Relaxed structures: NaSbSe2

In NaSbSe2, a fraction x of the Se atoms was replaced by S. Every composition used one cell of 8 atoms with 4 of these sites, and the atoms and the lattice relaxed.

NaSbSe2 (C2/m), relaxed in HSE06 (VASP):
{"group": "C2/m", "cell": {"a": 7.104, "b": 4.101, "c": 7.43, "beta": 108.58}, "sites": [["Na", "2a", 0, 0, 0], ["Sb", "2d", 0, 0.5, 0.5], ["Se", "4i", 0.2436, 0, 0.7309]]}

NaSbSe2 (C2/m), relaxed in r2SCAN (VASP):
{"group": "C2/m", "cell": {"a": 7.132, "b": 4.118, "c": 7.396, "beta": 108.7}, "sites": [["Na", "2a", 0, 0, 0], ["Sb", "2d", 0, 0.5, 0.5], ["Se", "4i", 0.2449, 0, 0.7349]]}

NaSbSe2 (C2/m), relaxed in optB88-vdW (VASP):
{"group": "C2/m", "cell": {"a": 7.176, "b": 4.144, "c": 7.408, "beta": 108.84}, "sites": [["Na", "2a", 0, 0, 0], ["Sb", "2d", 0, 0.5, 0.5], ["Se", "4i", 0.2462, 0, 0.7385]]}

Na2Sb2Se3S (Pm), relaxed in PBEsol (GPAW):
{"group": "Pm", "cell": {"a": 7.006, "b": 4.047, "c": 7.302, "beta": 108.62}, "sites": [["Na", "1a", 0.9909, 0, 0.0037], ["Na", "1b", 0.5145, 0.5, 0.0122], ["S", "1a", 0.7565, 0, 0.2749], ["Sb", "1a", 0.5006, 0, 0.4918], ["Sb", "1b", 0.9969, 0.5, 0.4963], ["Se", "1a", 0.2432, 0, 0.7317], ["Se", "1b", 0.2534, 0.5, 0.2569], ["Se", "1b", 0.744, 0.5, 0.7326]]}

Na2Sb2Se3S (Pm), relaxed in r2SCAN (VASP):
{"group": "Pm", "cell": {"a": 7.082, "b": 4.081, "c": 7.32, "beta": 108.71}, "sites": [["Na", "1a", 0.9925, 0, 0.0032], ["Na", "1b", 0.5129, 0.5, 0.0112], ["S", "1a", 0.7489, 0, 0.2729], ["Sb", "1a", 0.5058, 0, 0.4842], ["Sb", "1b", 0.0011, 0.5, 0.5048], ["Se", "1a", 0.2377, 0, 0.7346], ["Se", "1b", 0.2549, 0.5, 0.2555], ["Se", "1b", 0.7462, 0.5, 0.7337]]}

NaSbSeS (P2/m), unstable to distortion according to a learned potential, relaxed in PBEsol (GPAW):
{"group": "P2/m", "cell": {"a": 6.938, "b": 4.008, "c": 7.246, "beta": 108.64}, "sites": [["Na", "1a", 0, 0, 0], ["Na", "1e", 0.5, 0.5, 0], ["S", "2n", 0.2582, 0.5, 0.2777], ["Sb", "1f", 0, 0.5, 0.5], ["Sb", "1g", 0.5, 0, 0.5], ["Se", "2m", 0.2463, 0, 0.7415]]}

NaSbSeS (P2/m), unstable to distortion according to a learned potential, relaxed in r2SCAN (VASP):
{"group": "P2/m", "cell": {"a": 6.991, "b": 4.037, "c": 7.263, "beta": 108.74}, "sites": [["Na", "1a", 0, 0, 0], ["Na", "1e", 0.5, 0.5, 0], ["S", "2n", 0.2576, 0.5, 0.2761], ["Sb", "1f", 0, 0.5, 0.5], ["Sb", "1g", 0.5, 0, 0.5], ["Se", "2m", 0.2468, 0, 0.7429]]}

NaSbSeS (P2/m), unstable to distortion according to a learned potential, relaxed in optB88-vdW (VASP):
{"group": "P2/m", "cell": {"a": 7.034, "b": 4.063, "c": 7.266, "beta": 108.83}, "sites": [["Na", "1a", 0, 0, 0], ["Na", "1e", 0.5, 0.5, 0], ["S", "2n", 0.2565, 0.5, 0.2722], ["Sb", "1f", 0, 0.5, 0.5], ["Sb", "1g", 0.5, 0, 0.5], ["Se", "2m", 0.2479, 0, 0.7462]]}

Na2Sb2SeS3 (Pm), relaxed in PBEsol (GPAW):
{"group": "Pm", "cell": {"a": 6.873, "b": 3.968, "c": 7.143, "beta": 108.69}, "sites": [["Na", "1a", 0.0124, 0, 0.0108], ["Na", "1b", 0.4921, 0.5, 0.0035], ["S", "1a", 0.2438, 0, 0.7224], ["S", "1a", 0.7581, 0, 0.2671], ["S", "1b", 0.2548, 0.5, 0.2666], ["Sb", "1a", 0.4946, 0, 0.4977], ["Sb", "1b", 0.9985, 0.5, 0.4908], ["Se", "1b", 0.7456, 0.5, 0.7411]]}

Na2Sb2SeS3 (Pm), relaxed in r2SCAN (VASP):
{"group": "Pm", "cell": {"a": 7.029, "b": 3.994, "c": 7.165, "beta": 108.93}, "sites": [["Na", "1a", 0.0134, 0, 0.0066], ["Na", "1b", 0.4923, 0.5, 0.0081], ["S", "1a", 0.256, 0, 0.7256], ["S", "1a", 0.773, 0, 0.2594], ["S", "1b", 0.2424, 0.5, 0.2662], ["Sb", "1a", 0.4901, 0, 0.5176], ["Sb", "1b", 0.9958, 0.5, 0.4715], ["Se", "1b", 0.737, 0.5, 0.7449]]}

NaSbS2 (C2/m), relaxed in HSE06 (VASP):
{"group": "C2/m", "cell": {"a": 6.834, "b": 3.943, "c": 7.108, "beta": 108.7}, "sites": [["Na", "2a", 0, 0, 0], ["S", "4i", 0.2432, 0, 0.7296], ["Sb", "2d", 0, 0.5, 0.5]]}

NaSbS2 (C2/m), relaxed in PBEsol (GPAW):
{"group": "C2/m", "cell": {"a": 6.802, "b": 3.928, "c": 7.063, "beta": 108.73}, "sites": [["Na", "2a", 0, 0, 0], ["S", "4i", 0.2441, 0, 0.7322], ["Sb", "2d", 0, 0.5, 0.5]]}

NaSbS2 (C2/m), relaxed in r2SCAN (VASP):
{"group": "C2/m", "cell": {"a": 6.852, "b": 3.954, "c": 7.08, "beta": 108.78}, "sites": [["Na", "2a", 0, 0, 0], ["S", "4i", 0.2445, 0, 0.7336], ["Sb", "2d", 0, 0.5, 0.5]]}

NaSbS2 (C2/m), relaxed in optB88-vdW (VASP):
{"group": "C2/m", "cell": {"a": 6.89, "b": 3.979, "c": 7.082, "beta": 108.93}, "sites": [["Na", "2a", 0, 0, 0], ["S", "4i", 0.2457, 0, 0.7372], ["Sb", "2d", 0, 0.5, 0.5]]}
